Relaxed structures: WMoSSe3

Shear strain was applied to WMoSSe3 between [010] and [100]. The strain is the decrease of the right angle between them, in hundredths of a radian. Indices refer to the conventional cell of the ordered crystal (Cm). Only the atoms relaxed in the strained cells.

WMoSSe3 (Cm), relaxed in PBE+D3(BJ) (VASP):
{"group": "Cm", "cell": {"a": 12.695, "b": 3.251, "c": 5.629, "beta": 98.31}, "sites": [["Mo", "2a", 0.4976, 0, 0.1633], ["S", "2a", 0.3761, 0, 0.7928], ["Se", "2a", 0.1311, 0, 0.3771], ["Se", "2a", 0.1339, 0.5, 0.8761], ["Se", "2a", 0.3633, 0.5, 0.2886], ["W", "2a", 0.497, 0.5, 0.6684]]}

WMoSSe3 (Cm), relaxed in LDA (GPAW):
{"group": "Cm", "cell": {"a": 12.713, "b": 3.219, "c": 5.574, "beta": 98.22}, "sites": [["Mo", "2a", 0.4977, 0, 0.1635], ["S", "2a", 0.3777, 0, 0.7933], ["Se", "2a", 0.1295, 0, 0.3764], ["Se", "2a", 0.1321, 0.5, 0.8758], ["Se", "2a", 0.365, 0.5, 0.2891], ["W", "2a", 0.4971, 0.5, 0.6683]]}

WMoSSe3 (Cm), +1.8% shear strain between [010] and [100], relaxed in PBE+D3(BJ) (VASP):
6
Lattice="3.2508 0.0293 0 -0.0073 -0.8132 -5.5703 -1.5683 6.3331 0.0008" pbc="T T T"
Mo 1.619 -0.636 -4.661
Se -0.018 1.157 -3.963
Se 1.689 4.192 -3.469
W -0.002 -0.231 -1.847
S 1.612 1.419 -1.154
Se 0.069 4.547 -0.689

WMoSSe3 (Cm), +3.6% shear strain between [010] and [100], relaxed in PBE+D3(BJ) (VASP):
6
Lattice="3.2508 0.0585 0 -0.0146 -0.8132 -5.5703 -1.5111 6.3185 0.0008" pbc="T T T"
Mo 1.613 -0.621 -4.661
Se -0.035 1.156 -3.964
Se 1.752 4.208 -3.468
W -0.004 -0.231 -1.847
S 1.599 1.433 -1.155
Se 0.138 4.548 -0.689

WMoSSe3 (Cm), +5.4% shear strain between [010] and [100], relaxed in PBE+D3(BJ) (VASP):
6
Lattice="3.2508 0.0878 0 -0.0219 -0.8132 -5.5703 -1.454 6.3039 0.0008" pbc="T T T"
Mo 1.607 -0.607 -4.661
Se -0.053 1.154 -3.965
Se 1.816 4.224 -3.467
W -0.005 -0.231 -1.846
S 1.585 1.447 -1.155
Se 0.208 4.549 -0.688

WMoSSe3 (Cm), +5.4% shear strain between [010] and [100], relaxed in LDA (GPAW):
6
Lattice="3.2187 0.0879 -0.0001 -0.0217 -0.8053 -5.5152 -1.4396 6.3127 -0.0095" pbc="T T T"
Mo 1.592 -0.601 -4.614
Se -0.055 1.141 -3.926
Se 1.8 4.256 -3.445
W -0.005 -0.23 -1.829
S 1.568 1.431 -1.143
Se 0.207 4.579 -0.691
